Computed properties of NaFeSe2 (C2221)

This crystal was built from NaFeO2 (P212121) by replacing O by Se.

We optimised the atoms and lattice with plane-wave PBEsol in VASP, keeping the symmetry. We then ran the hybrid HSEsol (VASP) and mBJ (VASP) on the result.

Computing times, on virtual CPUs of a shared AMD EPYC server
Method | k-points | One run
PBEsol (VASP) | 5×5×4 | 3.1 min on 16 CPUs
mBJ (VASP) | 5×5×4 | 42 min on 8 CPUs
HSEsol (VASP) | 3×3×2 | 24 min on 16 CPUs
One run is the wall time to compute the 16-atom cell from scratch, at fixed geometry with those k-points, plus any analysis of its bands, orbitals and charges, which differs between methods.

The cell's proportions changed by 24% as it relaxed. To within 0.02 Å, the relaxed crystal has the higher symmetry P41212. In a test of crystals so near a higher symmetry, about one in twenty had stopped over 1 meV per atom short of its minimum. Bulk NaFeSe2 was computed with one antiparallel order, which can lower its symmetry. At its relaxed geometry under PBEsol, the parallel order ends about 470 meV per magnetic atom higher, and no other order was tried.

The crystal is orthorhombic, C2221 (No. 20), with a = 8.814 Å, b = 8.817 Å, c = 9.822 Å. Its sites are Se 8c (0.016, 0.291, 0.042), 8c (0.209, 0.016, 0.292); Na 4a (0.242, 0, 0), 4b (0, 0.742, 1/4); Fe 4b (0, 0.168, 1/4), 4a (0.668, 0, 0). Na has 6 Se at 2.89 to 3.27 Å; Fe has 4 Se at 2.31 to 2.32 Å.

Property | Method and value
Band gap (eV) | PBEsol gives 0.06, HSEsol gives 1.78, mBJ gives 0.92
Formation energy (eV/atom) | PBEsol gives −0.489
Volume per atom (Å³) | PBEsol gives 23.85

The PBEsol gap is so narrow that the bands may be crossed or inverted.